Monoclinic Ga3Al3Sb2PAs3 from first principles

This crystal was built from GaAlPAs (R3m; itself made from GaAlAs2 by substitution) by replacing 66.7% of the P by Sb in an ordered pattern.

How was it computed?
The geometry is from PBEsol (VASP, 450 eV cutoff) under symmetry constraints. Single-point runs followed with G0W0@r2SCAN (VASP).

Computing times, on virtual CPUs of a shared AMD EPYC server
Method | k-points | One run
PBEsol (VASP) | 4×4×4 | 3.8 min on 1 CPU
B1WC (VASP) | 3×3×2 | 13 min on 4 CPUs
G0W0@r2SCAN (VASP) | 3×3×2 | 16 min on 16 CPUs
evGW0@PBEsol (VASP) | 2×2×2 | 10 min on 16 CPUs
One run is the wall time to compute the 12-atom cell from scratch, at fixed geometry with those k-points, plus any analysis of its bands, orbitals and charges, which differs between methods.

The G0W0@r2SCAN k-mesh misses a band edge, which was reached by a step of 0.27 eV along the PBEsol bands. Spin-orbit coupling is left out of the properties listed below, though the crystal holds Sb. The formation energy's elemental references include orthorhombic P.

Where are the atoms?
data_Ga3Al3Sb2PAs3
_symmetry_space_group_name_H-M 'Cm'
_symmetry_Int_Tables_number 8
_cell_length_a 7.078
_cell_length_b 12.274
_cell_length_c 7.081
_cell_angle_alpha 90
_cell_angle_beta 109.35
_cell_angle_gamma 90
loop_
_atom_site_label
_atom_site_fract_x
_atom_site_fract_y
_atom_site_fract_z
Al1 0.6636 0 0.9879
Al2 0.1723 0.1676 0.019
Sb1 0.0418 0.1687 0.6245
P1 0.5407 0 0.6241
Ga1 0.1534 0.3475 0.4911
Ga2 0.1863 0 0.4951
As1 0.0418 0.3374 0.1241
As2 0.0409 0 0.1255

What does the calculation predict?
Property | Method and value
Band gap (eV) | PBEsol gives 0.80, G0W0@r2SCAN gives 1.54
Formation energy (eV/atom) | PBEsol gives −0.288
Volume per atom (Å³) | PBEsol gives 24.18
Bulk modulus (GPa) | PBEsol gives 66

In PBEsol the gap is indirect; the conduction edge is mainly Ga s and As s. The self-consistent evGW0@PBEsol in the program VASP gives a band gap of 1.35 eV. vdW-DF2 typically makes a semiconductor's gap 1.0 eV too narrow. VdW-DF2 in the program VASP disagrees on the band gap, giving 0.13 eV.

What is known of its stability?
At 0 K, PBEsol finds no imaginary vibration at the zone centre.